Computed properties of Pt3B (P6322)

Pt3B was modelled from Pd3B (P6322) by replacing Pd by Pt.

How was it computed?
We optimised the atoms and lattice with plane-wave r2SCAN in our DFT code, keeping the symmetry. For comparison we relaxed it with PBEsol (our DFT code), the machine-learned potential PET-OMAD-S and SCAN (VASP).

Computing times, on virtual CPUs of a shared AMD EPYC server
Method | k-points | One run
r2SCAN (our DFT code) | 8×8×7 | 35 s on 1 CPU
PBEsol (our DFT code) | 8×8×7 | 30 s on 1 CPU
OFR2 (VASP) | 8×8×7 | not given
SCAN (VASP) | 8×8×7 | not given
HSE06 (our DFT code) | 7×7×6 | 46 s on 6 CPUs
PET-OMAD-S | n/a | under 1 s on 1 CPU
One run is the wall time to compute the 8-atom cell from scratch, at fixed geometry with those k-points, plus any analysis of its bands, orbitals and charges, which differs between methods.

The density of states is a broadened average over interpolated bands, and can be 20% or more from the value at the Fermi level itself.

What does the calculation predict?
Property | Method and value
Formation energy (eV/atom) | r2SCAN gives −0.186, PBEsol gives −0.167, PET-OMAD-S gives −0.151, SCAN gives −0.181
Volume per atom (Å³) | r2SCAN gives 13.65, PBEsol gives 13.44, PET-OMAD-S gives 13.46, SCAN gives 13.30
Bulk modulus (GPa) | PBEsol gives 260, PET-OMAD-S gives 241
Density of states at E_F (states/eV per atom) | r2SCAN gives 0.34, PBEsol gives 0.36, SCAN gives 0.35
Shear modulus (GPa) | PBEsol gives 36, PET-OMAD-S gives 22
Debye temperature from elasticity (K) | PBEsol gives 199, PET-OMAD-S gives 157
Highest phonon at Γ (cm⁻¹) | PBEsol gives 595, PET-OMAD-S gives 593

It has no band gap in r2SCAN, and the states at the Fermi level are mainly Pt d. It has none in HSE06 either.

What is known of its stability?
At 0 K, PBEsol finds an imaginary vibration in a supercell of 96 atoms, which may only come from too few k-points, though PBEsol in the program Quantum ESPRESSO finds no imaginary vibration at the zone centre.

Where are the atoms?
data_Pt3B
_symmetry_space_group_name_H-M 'P6322'
_symmetry_Int_Tables_number 182
_cell_length_a 5.07
_cell_length_b 5.07
_cell_length_c 4.908
_cell_angle_alpha 90
_cell_angle_beta 90
_cell_angle_gamma 120
loop_
_atom_site_label
_atom_site_fract_x
_atom_site_fract_y
_atom_site_fract_z
B1 0.3333 0.6667 0.25
Pt1 0 0.3181 0